Relaxed structures: SrCl2

Superlattices of SrCl2 and BaCl2 were built with (001) interfaces. Each has n planes of Sr and then n of Ba, and n was varied. Each stands free: its atoms and lattice relaxed, so the two kinds of layer share one in-plane lattice. The two pure crystals are given unstrained, in the same structure.

BaSrCl4 (P4/mmm), 1 + 1 superlattice, relaxed in r2SCAN (VASP):
{"group": "P4/mmm", "cell": {"a": 5.059, "c": 7.197}, "sites": [["Ba", "1a", 0, 0, 0], ["Cl", "4i", 0, 0.5, 0.2603], ["Sr", "1d", 0.5, 0.5, 0.5]]}

BaSrCl4 (P4/mmm), 1 + 1 superlattice, relaxed in PBEsol (VASP):
{"group": "P4/mmm", "cell": {"a": 4.993, "c": 7.1}, "sites": [["Ba", "1a", 0, 0, 0], ["Cl", "4i", 0, 0.5, 0.2599], ["Sr", "1d", 0.5, 0.5, 0.5]]}

BaSrCl4 (P4/mmm), 1 + 1 superlattice, relaxed in LDA (SIESTA):
{"group": "P4/mmm", "cell": {"a": 4.927, "c": 7.018}, "sites": [["Ba", "1a", 0, 0, 0], ["Cl", "4i", 0, 0.5, 0.2612], ["Sr", "1d", 0.5, 0.5, 0.5]]}

BaSrCl4 (P4/nmm), 2 + 2 superlattice, relaxed in PBEsol (VASP):
{"group": "P4/nmm", "origin": 2, "cell": {"a": 4.992, "c": 14.2}, "sites": [["Ba", "2c", 0.25, 0.25, 0.1296], ["Cl", "2a", 0.25, 0.75, 0], ["Cl", "2b", 0.25, 0.75, 0.5], ["Cl", "4f", 0.25, 0.75, 0.2596], ["Sr", "2c", 0.25, 0.25, 0.6203]]}

BaSrCl4 (P4/nmm), 2 + 2 superlattice, relaxed in LDA (SIESTA):
{"group": "P4/nmm", "origin": 2, "cell": {"a": 4.926, "c": 14.038}, "sites": [["Ba", "2c", 0.25, 0.25, 0.1303], ["Cl", "2a", 0.25, 0.75, 0], ["Cl", "2b", 0.25, 0.75, 0.5], ["Cl", "4f", 0.25, 0.75, 0.2608], ["Sr", "2c", 0.25, 0.25, 0.6197]]}

BaCl2 (Fm-3m), relaxed in r2SCAN (VASP):
{"group": "Fm-3m", "cell": {"a": 7.333}, "sites": [["Ba", "4a", 0, 0, 0], ["Cl", "8c", 0.25, 0.25, 0.25]]}
